Crystal record: MnFe5Cd4 (P4/mmm)

This crystal was modelled from MnFe5Al4 (P4/mmm) by replacing Al by Ga, then replacing Ga by Cd.

Method
The geometry is from PBEsol (VASP, 500 eV cutoff) under symmetry constraints. Single-point runs followed with the hybrid HSE06 (our DFT code).

Computing times, on virtual CPUs of a shared AMD EPYC server
Method | k-points | One run
PBEsol (VASP) | 10×10×2 | not given
OFR2 (VASP) | 10×10×2 | not given
HSE06 (our DFT code) | 10×10×2 | 84 s on 12 CPUs
HSE12 (our DFT code) | 10×10×2 | 97 s on 12 CPUs
PBEsol+DMFT (w2dynamics) | 12×12×2 | not given
One run is the wall time to compute the 10-atom cell from scratch, at fixed geometry with those k-points, plus any analysis of its bands, orbitals and charges, which differs between methods. DMFT's k-points and times are for primitive cells, which can have fewer atoms, and one run covers its bands and all the iterations of its loop.

The cell's proportions changed by 37% as it relaxed. A machine-learned potential finds that this structure, once disturbed, distorts and gains at least 14 meV per atom. Relaxed with PBEsol (our DFT code) in place of PBEsol (VASP), this cell has proportions that differ by 6%, so its geometry is uncertain. The formation energy's elemental references include antiferromagnetic fcc Mn. The anisotropy is the energy with the spins across an axis, as a mean over such directions, less that with them along it. Here that axis is the crystal's main axis of symmetry. It is the spin-orbit part alone, with no dipolar or shape energy, for a perfectly ordered crystal at 0 K, from the magnetic force theorem on a finer k-mesh than the one listed (in the first method, 24×24×4). In tests on 17 metals, PBEsol gave the measured sign for 16, but came within a factor of two for only 10. HSE06 tends to make a metal's bands too wide and its moments too large, so a GGA is often nearer to measurement. The spins were started parallel, and another order may lie lower.

Properties
Property | PBEsol | HSE06
Formation energy (eV/atom) | 0.328 | n/a
Spin moment per atom (μB) | 1.17 | 1.70
Volume per atom (Å³) | 14.26 | n/a
Magnetocrystalline anisotropy (positive for an easy axis), in meV/atom | −0.025 | n/a

It has no band gap in PBEsol, and the states at the Fermi level are mainly Fe d and Mn d. It has none in HSE06 or HSE12 either. In our DFT code, PBEsol gives a spin moment per atom of 1.01 μB and a magnetocrystalline anisotropy (positive for an easy axis) of 0.062 meV/atom. LDA in our DFT code disagrees on the magnetocrystalline anisotropy (positive for an easy axis), giving 0.039 meV/atom. r2SCAN in our DFT code has no result, as it relaxes the parent to another structure. r2SCAN in the program GPAW has no result, as it didn't converge within the allowed steps. Dynamical mean-field theory (PBEsol+DMFT in w2dynamics; U = 6.6 eV and J = 0.82 eV on Fe d; U = 6 eV and J = 0.76 eV on Mn d) describes the paramagnet at 600 K. Such results depend on U and J. The paramagnet is a bad metal, in which d electrons of Fe scatter too strongly to form quasiparticles, so it has no mass enhancement. It has unscreened d moments of up to 2.3 μB.

Stability
At 0 K, PBEsol in our DFT code finds no imaginary vibration at the zone centre. In PBEsol it is unstable against its elements.

Structure
The crystal is tetragonal (P4/mmm). Its primitive cell in POSCAR format:
MnFe5Cd4
1.0
2.7419 0 0
0 0 -2.7419
0 18.9729 0
Cd Mn Fe
4 1 5
Direct
0 0 0.1793
0 0 0.8207
0 0 0.393
0 0 0.607
0 0 0
0.5 0.5 0.5
0.5 0.5 0.0728
0.5 0.5 0.9272
0.5 0.5 0.2859
0.5 0.5 0.7141